Relaxed structures: Sn4GeS4Se6

One point defect at a time was put into Sn4GeS4Se6: S vacancy (site 1 of 4); Se-on-Sn antisite (site 2 of 4). The perfect cell has 45 atoms. Its lattice was held, and the atoms relaxed.

Sn4GeS4Se6 (P3m1), relaxed in r2SCAN+D3(BJ):
{"group": "P3m1", "cell": {"a": 3.715, "c": 30.444}, "sites": [["Ge", "1a", 0, 0, 0.7991], ["S", "1b", "1/3", "2/3", 0.0496], ["S", "1c", "2/3", "1/3", 0.147], ["S", "1c", "2/3", "1/3", 0.3482], ["S", "1c", "2/3", "1/3", 0.7559], ["Se", "1b", "1/3", "2/3", 0.2473], ["Se", "1b", "1/3", "2/3", 0.4485], ["Se", "1b", "1/3", "2/3", 0.6582], ["Se", "1b", "1/3", "2/3", 0.8465], ["Se", "1c", "2/3", "1/3", 0.5525], ["Se", "1c", "2/3", "1/3", 0.9493], ["Sn", "1a", 0, 0, 0.002], ["Sn", "1a", 0, 0, 0.1947], ["Sn", "1a", 0, 0, 0.3959], ["Sn", "1a", 0, 0, 0.6054]]}

Sn4GeS4Se6 (P3m1), relaxed in rVV10:
{"group": "P3m1", "cell": {"a": 3.817, "c": 29.675}, "sites": [["Ge", "1a", 0, 0, 0.7984], ["S", "1b", "1/3", "2/3", 0.0513], ["S", "1c", "2/3", "1/3", 0.1443], ["S", "1c", "2/3", "1/3", 0.3459], ["S", "1c", "2/3", "1/3", 0.7527], ["Se", "1b", "1/3", "2/3", 0.2491], ["Se", "1b", "1/3", "2/3", 0.451], ["Se", "1b", "1/3", "2/3", 0.6624], ["Se", "1b", "1/3", "2/3", 0.8484], ["Se", "1c", "2/3", "1/3", 0.5515], ["Se", "1c", "2/3", "1/3", 0.9463], ["Sn", "1a", 0, 0, 0.0017], ["Sn", "1a", 0, 0, 0.1941], ["Sn", "1a", 0, 0, 0.3958], ["Sn", "1a", 0, 0, 0.6071]]}

Sn4GeS4Se6 (P3m1), relaxed in r2SCAN+D3(BJ)-ATM:
{"group": "P3m1", "cell": {"a": 3.719, "c": 30.691}, "sites": [["Ge", "1a", 0, 0, 0.2009], ["S", "1b", "1/3", "2/3", 0.9508], ["S", "1c", "2/3", "1/3", 0.2438], ["S", "1c", "2/3", "1/3", 0.6514], ["S", "1c", "2/3", "1/3", 0.8525], ["Se", "1b", "1/3", "2/3", 0.1539], ["Se", "1b", "1/3", "2/3", 0.3423], ["Se", "1b", "1/3", "2/3", 0.5518], ["Se", "1b", "1/3", "2/3", 0.7531], ["Se", "1c", "2/3", "1/3", 0.0503], ["Se", "1c", "2/3", "1/3", 0.4471], ["Sn", "1a", 0, 0, 0.3946], ["Sn", "1a", 0, 0, 0.6041], ["Sn", "1a", 0, 0, 0.8052], ["Sn", "1a", 0, 0, 0.998]]}

A neutral S vacancy (site 1 of 4) in Sn4GeS4Se6 (P3m1), 45-atom cell, relaxed in r2SCAN+D3(BJ):
44
Lattice="5.5732 3.2177 0 5.5732 -3.2177 0 0 0 -30.4445" pbc="T T T"
Se 2.038 -0.988 -29.045
Se 5.745 -0.976 -29.042
Se 9.454 -0.962 -29.045
Se 7.304 -2.171 -26.147
Se 5.489 0.971 -26.147
Se 9.004 0.906 -25.29
Ge 6.83 -0.35 -24.486
Ge 2.546 -0.169 -24.334
Ge 4.844 2.286 -24.334
S 0.88 -0.476 -22.892
S 3.745 0.996 -22.892
Se 3.75 -2.128 -19.934
Se 7.466 -2.109 -19.9
Se 5.625 1.081 -19.9
Sn 5.617 -3.192 -18.314
Sn 3.762 0.021 -18.314
Sn 7.479 0.025 -18.288
Se 5.612 -1.053 -16.695
Se 1.91 -1.04 -16.699
Se 3.772 2.171 -16.699
Se 3.81 -2.093 -13.619
Se 1.953 1.126 -13.62
Se 5.669 1.125 -13.62
Sn 0.098 0.054 -12.019
Sn 3.813 0.054 -12.019
Sn 7.529 0.054 -12.018
S 1.957 -1.017 -10.57
S 5.673 -1.017 -10.57
S 3.816 2.2 -10.57
Se 3.853 -2.069 -7.579
Se 1.995 1.148 -7.579
Se 5.709 1.149 -7.579
Sn 0.139 0.077 -5.979
Sn 3.854 0.078 -5.979
Sn 7.569 0.077 -5.981
S 1.998 -0.995 -4.532
S 5.715 -0.993 -4.533
S 3.855 2.224 -4.532
S 3.894 -2.044 -1.653
S 2.022 1.164 -1.646
S 5.737 1.165 -1.646
Sn 0.168 0.091 -0.198
Sn 3.88 0.096 -0.198
Sn 7.606 0.099 -0.212

A neutral S vacancy (site 1 of 4) in Sn4GeS4Se6 (P3m1), 45-atom cell, relaxed in rVV10:
44
Lattice="5.7249 3.3053 0 5.7249 -3.3053 0 0 0 -29.6747" pbc="T T T"
Se 2.108 -1.022 -28.253
Se 5.907 -0.999 -28.25
Se 9.713 -0.973 -28.253
Se 7.456 -2.221 -25.58
Se 5.623 0.953 -25.58
Se 9.214 0.91 -24.719
Ge 7.008 -0.363 -23.85
Ge 2.619 -0.176 -23.747
Ge 4.976 2.352 -23.747
S 0.906 -0.497 -22.279
S 3.842 1.029 -22.279
Se 3.842 -2.191 -19.513
Se 7.664 -2.15 -19.464
Se 5.789 1.097 -19.464
Sn 5.771 -3.274 -17.858
Sn 3.869 0.02 -17.858
Sn 7.688 0.029 -17.799
Se 1.97 -1.055 -16.197
Se 5.76 -1.084 -16.189
Se 3.89 2.23 -16.197
Se 3.917 -2.148 -13.325
Se 2.012 1.16 -13.328
Se 5.83 1.158 -13.328
Sn 0.106 0.059 -11.693
Sn 3.923 0.059 -11.693
Sn 7.74 0.059 -11.691
S 2.017 -1.039 -10.217
S 5.835 -1.041 -10.218
S 3.927 2.263 -10.217
Se 3.957 -2.125 -7.438
Se 2.049 1.179 -7.439
Se 5.864 1.181 -7.439
Sn 0.143 0.08 -5.808
Sn 3.96 0.08 -5.808
Sn 7.776 0.08 -5.811
S 2.053 -1.022 -4.337
S 5.874 -1.019 -4.34
S 3.961 2.285 -4.337
S 4.007 -2.096 -1.693
S 2.074 1.195 -1.681
S 5.891 1.195 -1.681
Sn 0.173 0.088 -0.211
Sn 3.981 0.102 -0.211
Sn 7.819 0.104 -0.23

A neutral S vacancy (site 1 of 4) in Sn4GeS4Se6 (P3m1), 45-atom cell, relaxed in r2SCAN+D3(BJ)-ATM:
44
Lattice="5.5784 3.2207 0 5.5784 -3.2207 0 0 0 -30.6915" pbc="T T T"
Se 2.04 -0.988 -29.292
Se 5.751 -0.976 -29.288
Se 9.464 -0.964 -29.292
Se 7.318 -2.172 -26.35
Se 5.499 0.978 -26.35
Se 9.015 0.908 -25.488
Ge 6.84 -0.348 -24.692
Ge 2.547 -0.168 -24.532
Ge 4.849 2.286 -24.532
S 0.881 -0.48 -23.09
S 3.746 0.999 -23.09
Se 3.754 -2.129 -20.078
Se 7.474 -2.113 -20.048
Se 5.628 1.084 -20.048
Sn 0.043 0.025 -18.459
Sn 3.765 0.021 -18.459
Sn 7.485 0.025 -18.437
Se 5.618 -1.053 -16.841
Se 1.911 -1.043 -16.845
Se 3.773 2.173 -16.845
Se 3.813 -2.095 -13.718
Se 1.954 1.126 -13.719
Se 5.673 1.126 -13.719
Sn 0.097 0.053 -12.118
Sn 3.816 0.053 -12.118
Sn 7.535 0.053 -12.117
S 1.958 -1.019 -10.669
S 5.677 -1.019 -10.669
S 3.818 2.201 -10.669
Se 3.856 -2.071 -7.63
Se 1.996 1.149 -7.63
Se 5.714 1.15 -7.63
Sn 0.138 0.077 -6.03
Sn 3.857 0.077 -6.03
Sn 7.576 0.077 -6.031
S 1.999 -0.996 -4.583
S 5.719 -0.995 -4.583
S 3.858 2.225 -4.583
S 3.898 -2.046 -1.653
S 2.025 1.166 -1.646
S 5.743 1.167 -1.646
Sn 0.169 0.092 -0.198
Sn 3.885 0.097 -0.198
Sn 7.613 0.099 -0.211

A neutral Se-on-Sn antisite (site 2 of 4) in Sn4GeS4Se6 (P3m1), 45-atom cell, relaxed in r2SCAN+D3(BJ):
{"group": "P31m", "cell": {"a": 6.435, "c": 30.444}, "sites": [["Ge", "1a", 0, 0, 0.2019], ["Ge", "2b", "1/3", "2/3", 0.2018], ["S", "3c", 0, 0.333, 0.651], ["S", "3c", 0, 0.3333, 0.8527], ["S", "3c", 0, 0.3349, 0.2451], ["S", "3c", 0, 0.6667, 0.9508], ["Se", "1a", 0, 0, 0.3943], ["Se", "3c", 0, 0.3274, 0.4472], ["Se", "3c", 0, 0.3334, 0.0511], ["Se", "3c", 0, 0.6662, 0.5506], ["Se", "3c", 0, 0.6666, 0.7524], ["Se", "3c", 0, 0.6675, 0.1544], ["Se", "3c", 0, 0.6733, 0.342], ["Sn", "1a", 0, 0, 0.6031], ["Sn", "1a", 0, 0, 0.805], ["Sn", "1a", 0, 0, 0.9983], ["Sn", "2b", "1/3", "2/3", 0.3946], ["Sn", "2b", "1/3", "2/3", 0.6033], ["Sn", "2b", "1/3", "2/3", 0.805], ["Sn", "2b", "1/3", "2/3", 0.9983]]}

A neutral Se-on-Sn antisite (site 2 of 4) in Sn4GeS4Se6 (P3m1), 45-atom cell, relaxed in rVV10:
{"group": "P31m", "cell": {"a": 6.611, "c": 29.675}, "sites": [["Ge", "1a", 0, 0, 0.2025], ["Ge", "2b", "1/3", "2/3", 0.2027], ["S", "3c", 0, 0.3328, 0.6532], ["S", "3c", 0, 0.3334, 0.8555], ["S", "3c", 0, 0.3387, 0.2486], ["S", "3c", 0, 0.6671, 0.949], ["Se", "1a", 0, 0, 0.392], ["Se", "3c", 0, 0.328, 0.4481], ["Se", "3c", 0, 0.334, 0.0541], ["Se", "3c", 0, 0.6656, 0.548], ["Se", "3c", 0, 0.6666, 0.7506], ["Se", "3c", 0, 0.6693, 0.1526], ["Se", "3c", 0, 0.6737, 0.3374], ["Sn", "1a", 0, 0, 0.603], ["Sn", "1a", 0, 0, 0.8057], ["Sn", "1a", 0, 0, 0.9988], ["Sn", "2b", "1/3", "2/3", 0.393], ["Sn", "2b", "1/3", "2/3", 0.6034], ["Sn", "2b", "1/3", "2/3", 0.8057], ["Sn", "2b", "1/3", "2/3", 0.9986]]}

A neutral Se-on-Sn antisite (site 2 of 4) in Sn4GeS4Se6 (P3m1), 45-atom cell, relaxed in r2SCAN+D3(BJ)-ATM:
{"group": "P31m", "cell": {"a": 6.441, "c": 30.691}, "sites": [["Ge", "1a", 0, 0, 0.7982], ["Ge", "2b", "1/3", "2/3", 0.7982], ["S", "3c", 0, 0.3333, 0.0489], ["S", "3c", 0, 0.6652, 0.7552], ["S", "3c", 0, 0.6667, 0.1477], ["S", "3c", 0, 0.6669, 0.3494], ["Se", "1a", 0, 0, 0.6056], ["Se", "3c", 0, 0.3268, 0.6576], ["Se", "3c", 0, 0.3326, 0.8453], ["Se", "3c", 0, 0.3333, 0.2472], ["Se", "3c", 0, 0.3338, 0.449], ["Se", "3c", 0, 0.6666, 0.9494], ["Se", "3c", 0, 0.6725, 0.5532], ["Sn", "1a", 0, 0, 0.0017], ["Sn", "1a", 0, 0, 0.195], ["Sn", "1a", 0, 0, 0.3969], ["Sn", "2b", "1/3", "2/3", 0.0017], ["Sn", "2b", "1/3", "2/3", 0.195], ["Sn", "2b", "1/3", "2/3", 0.3967], ["Sn", "2b", "1/3", "2/3", 0.6054]]}
